Relaxed structures: AuPSe4

In AuPSe4, one Se atom in 24 (site 3 of 4) was replaced by Te or Bi. All runs used one cell of 36 atoms, in which the atoms and the lattice relaxed.

AuPSe4 (P-1), relaxed in rVV10:
{"group": "P-1", "cell": {"a": 5.998, "b": 7.296, "c": 8.148, "alpha": 98.27, "beta": 97.23, "gamma": 98.59}, "sites": [["Au", "1a", 0, 0, 0], ["Au", "1h", 0.5, 0.5, 0.5], ["P", "2i", 0.1883, 0.2804, 0.7362], ["Se", "2i", 0.1354, 0.7435, 0.1496], ["Se", "2i", 0.1441, 0.2508, 0.4559], ["Se", "2i", 0.3341, 0.0409, 0.8382], ["Se", "2i", 0.4264, 0.5605, 0.8014]]}

AuPSe4 (P-1), relaxed in HSE06+D3(BJ):
{"group": "P-1", "cell": {"a": 5.873, "b": 7.107, "c": 7.908, "alpha": 98.41, "beta": 96.51, "gamma": 98.28}, "sites": [["Au", "1a", 0, 0, 0], ["Au", "1h", 0.5, 0.5, 0.5], ["P", "2i", 0.1902, 0.2804, 0.7369], ["Se", "2i", 0.1324, 0.7428, 0.147], ["Se", "2i", 0.1491, 0.2521, 0.4552], ["Se", "2i", 0.3319, 0.0394, 0.8357], ["Se", "2i", 0.4245, 0.5598, 0.8017]]}

Te substituting for Se (site 3 of 4) in AuPSe4 (P-1), 1 in 24, relaxed in r2SCAN+D3(BJ):
36
Lattice="-7.3238 -7.1673 0.5533 4.5746 -5.9665 7.6319 -6.1639 1.4104 8.4151" pbc="T T T"
Se -6.33 -5.127 1.642
Se -3.191 -2.959 1.831
Se -6.752 -8.343 4.224
Au -3.764 -2.974 4.243
Au -5.042 -10.141 4.364
Se -1.97 -4.683 4.425
Se -8.089 -4.655 4.897
P -0.558 -8.21 5.956
P -5.328 -1.023 6.214
P -6.566 -8.189 6.411
Se 0.52 -6.399 6.661
Se -4.305 -2.94 6.662
Se -5.525 -10.106 6.798
Se -2.458 -7.895 7.022
Se -5.489 -6.374 7.114
Te -11.401 -6.18 7.431
Se -8.462 -7.864 7.497
Au -1.444 -5.885 8.091
Au -2.756 -13.096 8.176
Au -7.45 -5.832 8.536
Se 2.589 -5.448 9.091
Se -0.426 -3.884 9.165
Se -3.41 -5.359 9.512
Se -6.423 -3.809 9.569
Se -3.373 -1.621 9.798
Se -4.688 -8.877 9.927
Se -9.418 -5.264 9.946
P -2.334 -3.539 10.207
P -3.661 -10.802 10.336
P -8.308 -3.459 10.652
Se -1.005 -7.256 11.67
Se -6.882 -6.994 12.184
Au -5.188 -8.8 12.353
Se -2.169 -3.35 12.395
Se -5.659 -8.705 14.785
Se -2.595 -6.54 14.979

Te substituting for Se (site 3 of 4) in AuPSe4 (P-1), 1 in 24, relaxed in rVV10:
36
Lattice="-7.251 -7.122 0.5898 4.5153 -5.9595 7.5539 -6.2538 1.5212 8.5188" pbc="T T T"
Se -6.204 -5.06 1.714
Se -3.137 -2.867 1.822
Se -6.803 -8.295 4.205
Au -3.775 -2.918 4.276
Au -5 -10.087 4.357
Se -1.902 -4.624 4.486
Se -8.014 -4.557 5.028
P -0.623 -8.213 5.899
P -5.438 -0.972 6.259
P -6.612 -8.15 6.43
Se 0.507 -6.37 6.614
Se -4.382 -2.919 6.739
Se -5.541 -10.1 6.839
Se -2.563 -7.866 6.982
Se -5.484 -6.297 7.141
Se -8.547 -7.789 7.541
Te -11.393 -6.039 7.514
Au -2.75 -13.045 8.129
Au -1.491 -5.829 8.086
Au -7.473 -5.73 8.612
Se 2.492 -5.419 9.054
Se -0.413 -3.804 9.196
Se -3.49 -5.271 9.548
Se -6.392 -3.676 9.677
Se -3.423 -1.459 9.814
Se -4.684 -8.734 9.909
Se -9.479 -5.131 10.056
P -2.361 -3.415 10.25
P -3.635 -10.695 10.349
P -8.318 -3.29 10.777
Se -1.154 -7.199 11.595
Se -7.034 -6.895 12.191
Au -5.252 -8.693 12.381
Se -2.2 -3.221 12.478
Se -5.776 -8.628 14.863
Se -2.807 -6.451 14.962

Te substituting for Se (site 3 of 4) in AuPSe4 (P-1), 1 in 24, relaxed in HSE06+D3(BJ):
36
Lattice="-7.0755 -6.9186 0.52 4.4994 -5.8251 7.3785 -6.0674 1.5018 8.2361" pbc="T T T"
Se -6.059 -4.905 1.594
Se -3.04 -2.795 1.749
Se -6.581 -8.072 4.029
Au -3.648 -2.834 4.133
Au -4.839 -9.816 4.197
Se -1.835 -4.496 4.351
Se -7.816 -4.4 4.831
P -0.526 -8.006 5.743
P -5.257 -0.93 6.051
P -6.398 -7.919 6.204
Se 0.562 -6.207 6.422
Se -4.229 -2.824 6.524
Se -5.359 -9.819 6.606
Se -2.417 -7.663 6.794
Se -5.314 -6.111 6.879
Te -11.1 -5.841 7.189
Se -8.282 -7.565 7.28
Au -2.59 -12.704 7.885
Au -1.38 -5.68 7.855
Au -7.246 -5.562 8.313
Se 2.538 -5.297 8.846
Se -0.341 -3.706 8.922
Se -3.323 -5.14 9.279
Se -6.197 -3.567 9.336
Se -3.276 -1.424 9.513
Se -4.48 -8.503 9.602
Se -9.184 -4.984 9.734
P -2.242 -3.326 9.943
P -3.455 -10.411 10.029
P -8.07 -3.19 10.412
Se -0.983 -7.028 11.264
Se -6.749 -6.709 11.804
Au -5.021 -8.456 12.002
Se -2.09 -3.126 12.119
Se -5.524 -8.39 14.411
Se -2.592 -6.285 14.549

Bi substituting for Se (site 3 of 4) in AuPSe4 (P-1), 1 in 24, relaxed in r2SCAN+D3(BJ):
36
Lattice="-7.2251 -7.1854 0.7092 4.3095 -5.9519 7.5258 -6.2133 1.3733 8.5218" pbc="T T T"
Se -3.219 -2.966 1.889
Au -3.804 -3.056 4.305
Se -6.884 -8.367 4.353
Se -2.029 -4.798 4.427
Au -5.089 -10.168 4.542
Se -7.99 -4.675 5.081
P -0.732 -8.202 5.961
P -5.269 -1.029 6.256
P -6.704 -8.248 6.525
Se 0.365 -6.421 6.696
Se -4.284 -2.974 6.734
Se -5.705 -10.166 6.969
Se -2.627 -7.898 7.035
Se -5.604 -6.435 7.233
Bi -11.4 -5.79 7.26
Se -7.054 -0.58 7.485
Se -8.576 -7.936 7.702
Au -2.859 -13.005 8.17
Au -1.588 -5.914 8.15
Au -7.535 -5.902 8.682
Se 2.348 -5.448 9.023
Se -0.521 -3.945 9.248
Se -1.921 -11.008 9.323
Se -3.543 -5.356 9.584
Se -6.548 -3.842 9.662
Se -3.449 -1.653 9.942
Se -4.886 -8.889 10.02
Se -9.536 -5.364 10.047
P -2.416 -3.569 10.3
P -3.832 -10.811 10.404
P -8.425 -3.519 10.764
Se -1.34 -7.375 11.627
Se -7.096 -7.032 12.296
Au -5.354 -8.802 12.449
Se -2.266 -3.435 12.536
Se -5.802 -8.709 14.896

Bi substituting for Se (site 3 of 4) in AuPSe4 (P-1), 1 in 24, relaxed in rVV10:
36
Lattice="-7.1663 -7.1623 0.6228 4.3109 -5.8784 7.5303 -6.1993 1.5207 8.6478" pbc="T T T"
Se -6.102 -5.042 1.742
Se -3.162 -2.881 1.842
Se -6.94 -8.222 4.299
Au -3.765 -2.986 4.313
Au -5.08 -10.069 4.446
Se -1.892 -4.706 4.451
Se -7.899 -4.651 5.083
P -0.719 -8.151 5.912
P -5.269 -0.94 6.289
P -6.712 -8.139 6.507
Se 0.422 -6.335 6.667
Se -4.258 -2.923 6.795
Se -5.692 -10.103 6.933
Se -2.657 -7.824 7.003
Se -5.546 -6.301 7.222
Bi -11.25 -5.653 7.215
Se -8.597 -7.832 7.775
Au -1.573 -5.808 8.159
Au -7.476 -5.77 8.766
Se 2.321 -5.365 9.033
Se -0.459 -3.813 9.301
Se -3.561 -5.226 9.635
Se -6.42 -3.673 9.739
Se -4.807 -8.711 9.981
Se -3.483 -1.441 9.999
Se -9.484 -5.211 10.21
P -3.745 -10.682 10.368
P -2.399 -3.394 10.364
P -8.322 -3.316 10.882
Se -1.387 -7.247 11.638
Se -7.085 -6.839 12.336
Au -5.278 -8.631 12.472
Se -2.267 -3.286 12.642
Se -5.707 -8.53 14.985
Se -2.775 -6.349 15.085
Au -8.97 -11.414 16.714

Bi substituting for Se (site 3 of 4) in AuPSe4 (P-1), 1 in 24, relaxed in HSE06+D3(BJ):
36
Lattice="-7.0031 -6.9712 0.611 4.2507 -5.7691 7.2877 -6.0718 1.4804 8.3378" pbc="T T T"
Se -5.972 -4.896 1.685
Se -3.077 -2.806 1.781
Se -6.756 -8.062 4.129
Au -3.675 -2.924 4.17
Au -4.933 -9.828 4.304
Se -1.864 -4.603 4.317
Se -7.738 -4.476 4.947
P -0.672 -7.969 5.736
P -5.177 -0.944 6.073
P -6.537 -7.958 6.287
Se 0.425 -6.191 6.446
Se -4.182 -2.864 6.576
Se -5.533 -9.862 6.716
Se -2.558 -7.65 6.803
Se -5.418 -6.162 6.966
Bi -11.052 -5.537 6.951
Se -8.377 -7.649 7.496
Au -1.508 -5.683 7.903
Au -7.313 -5.629 8.438
Se 2.311 -5.251 8.766
Se -0.429 -3.739 8.99
Se -3.439 -5.121 9.34
Se -6.294 -3.589 9.377
Se -3.379 -1.441 9.634
Se -4.66 -8.503 9.652
Se -9.272 -5.072 9.829
P -3.624 -10.42 10.04
P -2.321 -3.329 10.02
P -8.151 -3.242 10.485
Se -1.295 -7.119 11.221
Se -6.895 -6.693 11.901
Au -5.143 -8.427 12.061
Se -2.151 -3.167 12.233
Se -5.592 -8.345 14.49
Se -2.696 -6.232 14.578
Au -8.765 -11.155 16.171
